Relaxed structures: Sn3GeO8

Biaxial strain was applied to Sn3GeO8 in the (010) plane. Positive strain is tensile. Indices refer to the conventional cell of the ordered crystal (Pmmm). On the tetragonal axes of the simpler crystal in which Ge and Sn aren't told apart, (010) is of the type {110}. The atoms and the rest of the lattice relaxed, so that the only stress is the imposed one.

Sn3GeO8 (Pmmm), -1% biaxial strain in the (010) plane, relaxed in r2SCAN (VASP):
{"group": "Pmmm", "cell": {"a": 3.101, "b": 6.596, "c": 6.624}, "sites": [["Ge", "1f", 0.5, 0.5, 0], ["O", "2m", 0, 0.3176, 0], ["O", "2n", 0, 0.1963, 0.5], ["O", "2s", 0.5, 0, 0.1956], ["O", "2t", 0.5, 0.5, 0.292], ["Sn", "1a", 0, 0, 0], ["Sn", "1d", 0.5, 0, 0.5], ["Sn", "1g", 0, 0.5, 0.5]]}

Sn3GeO8 (Pmmm), -1% biaxial strain in the (010) plane, relaxed in PBEsol (VASP):
{"group": "Pmmm", "cell": {"a": 3.111, "b": 6.605, "c": 6.636}, "sites": [["Ge", "1f", 0.5, 0.5, 0], ["O", "2m", 0, 0.318, 0], ["O", "2n", 0, 0.1958, 0.5], ["O", "2s", 0.5, 0, 0.1953], ["O", "2t", 0.5, 0.5, 0.2925], ["Sn", "1a", 0, 0, 0], ["Sn", "1d", 0.5, 0, 0.5], ["Sn", "1g", 0, 0.5, 0.5]]}

Sn3GeO8 (Pmmm), -0.5% biaxial strain in the (010) plane, relaxed in r2SCAN (VASP):
{"group": "Pmmm", "cell": {"a": 3.117, "b": 6.61, "c": 6.63}, "sites": [["Ge", "1d", 0.5, 0, 0.5], ["O", "2o", 0.5, 0.1952, 0], ["O", "2p", 0.5, 0.2923, 0.5], ["O", "2q", 0, 0, 0.3177], ["O", "2r", 0, 0.5, 0.1961], ["Sn", "1a", 0, 0, 0], ["Sn", "1f", 0.5, 0.5, 0], ["Sn", "1g", 0, 0.5, 0.5]]}

Sn3GeO8 (Pmmm), -0.5% biaxial strain in the (010) plane, relaxed in PBEsol (VASP):
{"group": "Pmmm", "cell": {"a": 3.127, "b": 6.622, "c": 6.639}, "sites": [["Ge", "1d", 0.5, 0, 0.5], ["O", "2o", 0.5, 0.1949, 0], ["O", "2p", 0.5, 0.2928, 0.5], ["O", "2q", 0, 0, 0.3181], ["O", "2r", 0, 0.5, 0.1957], ["Sn", "1a", 0, 0, 0], ["Sn", "1f", 0.5, 0.5, 0], ["Sn", "1g", 0, 0.5, 0.5]]}

Sn3GeO8 (Pmmm), +0.5% biaxial strain in the (010) plane, relaxed in r2SCAN (VASP):
{"group": "Pmmm", "cell": {"a": 3.148, "b": 6.582, "c": 6.696}, "sites": [["Ge", "1d", 0.5, 0, 0.5], ["O", "2o", 0.5, 0.1944, 0], ["O", "2p", 0.5, 0.2929, 0.5], ["O", "2q", 0, 0, 0.3179], ["O", "2r", 0, 0.5, 0.1957], ["Sn", "1a", 0, 0, 0], ["Sn", "1f", 0.5, 0.5, 0], ["Sn", "1g", 0, 0.5, 0.5]]}

Sn3GeO8 (Pmmm), +0.5% biaxial strain in the (010) plane, relaxed in PBEsol (VASP):
{"group": "Pmmm", "cell": {"a": 3.158, "b": 6.595, "c": 6.706}, "sites": [["Ge", "1d", 0.5, 0, 0.5], ["O", "2o", 0.5, 0.194, 0], ["O", "2p", 0.5, 0.2934, 0.5], ["O", "2q", 0, 0, 0.3183], ["O", "2r", 0, 0.5, 0.1953], ["Sn", "1a", 0, 0, 0], ["Sn", "1f", 0.5, 0.5, 0], ["Sn", "1g", 0, 0.5, 0.5]]}

Sn3GeO8 (Pmmm), +1% biaxial strain in the (010) plane, relaxed in r2SCAN (VASP):
{"group": "Pmmm", "cell": {"a": 3.164, "b": 6.569, "c": 6.73}, "sites": [["Ge", "1d", 0.5, 0, 0.5], ["O", "2o", 0.5, 0.194, 0], ["O", "2p", 0.5, 0.2932, 0.5], ["O", "2q", 0, 0, 0.3181], ["O", "2r", 0, 0.5, 0.1955], ["Sn", "1a", 0, 0, 0], ["Sn", "1f", 0.5, 0.5, 0], ["Sn", "1g", 0, 0.5, 0.5]]}

Sn3GeO8 (Pmmm), +1% biaxial strain in the (010) plane, relaxed in PBEsol (VASP):
{"group": "Pmmm", "cell": {"a": 3.174, "b": 6.581, "c": 6.739}, "sites": [["Ge", "1d", 0.5, 0, 0.5], ["O", "2o", 0.5, 0.1936, 0], ["O", "2p", 0.5, 0.2937, 0.5], ["O", "2q", 0, 0, 0.3184], ["O", "2r", 0, 0.5, 0.1951], ["Sn", "1a", 0, 0, 0], ["Sn", "1f", 0.5, 0.5, 0], ["Sn", "1g", 0, 0.5, 0.5]]}

Sn3GeO8 (Pmmm), +1% biaxial strain in the (010) plane, other dimensions held, relaxed in r2SCAN (VASP):
{"group": "Pmmm", "cell": {"a": 3.164, "b": 6.596, "c": 6.73}, "sites": [["Ge", "1d", 0.5, 0, 0.5], ["O", "2o", 0.5, 0.194, 0], ["O", "2p", 0.5, 0.2933, 0.5], ["O", "2q", 0, 0, 0.3182], ["O", "2r", 0, 0.5, 0.1954], ["Sn", "1a", 0, 0, 0], ["Sn", "1f", 0.5, 0.5, 0], ["Sn", "1g", 0, 0.5, 0.5]]}

Sn3GeO8 (Pmmm), +1% biaxial strain in the (010) plane, other dimensions held, relaxed in PBEsol (VASP):
{"group": "Pmmm", "cell": {"a": 3.174, "b": 6.608, "c": 6.739}, "sites": [["Ge", "1d", 0.5, 0, 0.5], ["O", "2o", 0.5, 0.1937, 0], ["O", "2p", 0.5, 0.2938, 0.5], ["O", "2q", 0, 0, 0.3185], ["O", "2r", 0, 0.5, 0.195], ["Sn", "1a", 0, 0, 0], ["Sn", "1f", 0.5, 0.5, 0], ["Sn", "1g", 0, 0.5, 0.5]]}
